Computed properties of LiCdAs (R-3m)

This crystal was built from LiSnAs (R-3m) by replacing Sn by Cd.

Method
Our DFT code relaxed the cell in r2SCAN+rVV10, with our DFT code's soft PAW datasets, plane waves to 500 eV, Gaussian smearing of 0.1 eV. That geometry also served for the hybrid HSE06 (our DFT code) and LAK (VASP). A copy was also relaxed with rVV10 (our DFT code).

Computing times, on virtual CPUs of a shared AMD EPYC server
Method | k-points | One run
r2SCAN+rVV10 (our DFT code) | 11×11×11 | 85 s on 1 CPU
rVV10 (our DFT code) | 11×11×11 | 76 s on 1 CPU
LAK (VASP) | 11×11×11 | not given
HSE06 (our DFT code) | 10×10×10 | 43 s on 16 CPUs
One run is the wall time to compute the 6-atom cell from scratch, at fixed geometry with those k-points, plus any analysis of its bands, orbitals and charges, which differs between methods.

A machine-learned potential finds that this structure, once disturbed, distorts and gains at least 131 meV per atom. The density of states is a broadened average over interpolated bands, and can be 20% or more from the value at the Fermi level itself.

Structure
Trigonal, R-3m (No. 166, hexagonal axes), with a = 4.368 Å, c = 23.308 Å
Li 6c (0, 0, 0.2026)
As 6c (0, 0, 0.0893)
Cd 6c (0, 0, 0.3898)

Properties
Property | Method and value
Band gap (eV) | r2SCAN+rVV10 gives 0.35, HSE06 gives 0.59, rVV10 gives 0.00, LAK gives 0.70
Formation energy (eV/atom) | r2SCAN+rVV10 gives −0.388, rVV10 gives −0.306
Volume per atom (Å³) | r2SCAN+rVV10 gives 21.39, rVV10 gives 22.47
Density of states at E_F (states/eV per atom) | rVV10 gives 0.06
Highest phonon at Γ (cm⁻¹) | r2SCAN+rVV10 gives 335, rVV10 gives 309

In r2SCAN+rVV10 the valence edge is mainly As p; the conduction edge is mainly As s, Cd s and Li s.

Stability
At 0 K, r2SCAN+rVV10 finds no imaginary vibration at the zone centre, though rVV10 finds it unstable against strain.